Relaxed structures: Mn3Fe2Pt

In Mn3Fe2Pt, every Mn atom was replaced by V, Cr or Co. Each began in the structure of Mn3Fe2Pt, and the atoms and the lattice relaxed within its symmetry.

V3Fe2Pt (P3m1), spin-polarized, unstable to distortion according to a learned potential, relaxed in PBEsol:
{"group": "P3m1", "cell": {"a": 2.691, "c": 12.042}, "sites": [["Fe", "1a", 0, 0, 0.8395], ["Fe", "1c", "2/3", "1/3", 0.1437], ["Pt", "1a", 0, 0, 0.3293], ["V", "1b", "1/3", "2/3", 0.5057], ["V", "1b", "1/3", "2/3", 0.9969], ["V", "1c", "2/3", "1/3", 0.6849]]}

Cr3Fe2Pt (P3m1), spin-polarized, unstable to distortion according to a learned potential, relaxed in PBEsol:
{"group": "P3m1", "cell": {"a": 2.555, "c": 12.345}, "sites": [["Cr", "1b", "1/3", "2/3", 0.5084], ["Cr", "1b", "1/3", "2/3", 0.9976], ["Cr", "1c", "2/3", "1/3", 0.6798], ["Fe", "1a", 0, 0, 0.8342], ["Fe", "1c", "2/3", "1/3", 0.1492], ["Pt", "1a", 0, 0, 0.3309]]}

Co3Fe2Pt (P3m1), spin-polarized, relaxed in PBEsol:
{"group": "P3m1", "cell": {"a": 2.586, "c": 12.193}, "sites": [["Co", "1b", "1/3", "2/3", 0.5151], ["Co", "1b", "1/3", "2/3", 0.9926], ["Co", "1c", "2/3", "1/3", 0.6707], ["Fe", "1a", 0, 0, 0.8333], ["Fe", "1c", "2/3", "1/3", 0.154], ["Pt", "1a", 0, 0, 0.3342]]}

V3Fe2Pt (P3m1), held on the lattice of Mn3Fe2Pt, relaxed in r2SCAN (doubtful):
{"group": "P3m1", "cell": {"a": 2.73, "c": 12.918}, "sites": [["Fe", "1a", 0, 0, 0.8438], ["Fe", "1c", "2/3", "1/3", 0.1334], ["Pt", "1a", 0, 0, 0.3331], ["V", "1b", "1/3", "2/3", 0.5039], ["V", "1b", "1/3", "2/3", 0.9974], ["V", "1c", "2/3", "1/3", 0.6885]]}

V3Fe2Pt (P3m1), held on the lattice of Mn3Fe2Pt, relaxed in PBEsol:
{"group": "P3m1", "cell": {"a": 2.535, "c": 12.221}, "sites": [["Fe", "1a", 0, 0, 0.8406], ["Fe", "1c", "2/3", "1/3", 0.148], ["Pt", "1a", 0, 0, 0.3272], ["V", "1b", "1/3", "2/3", 0.5038], ["V", "1b", "1/3", "2/3", 0.9968], ["V", "1c", "2/3", "1/3", 0.6836]]}
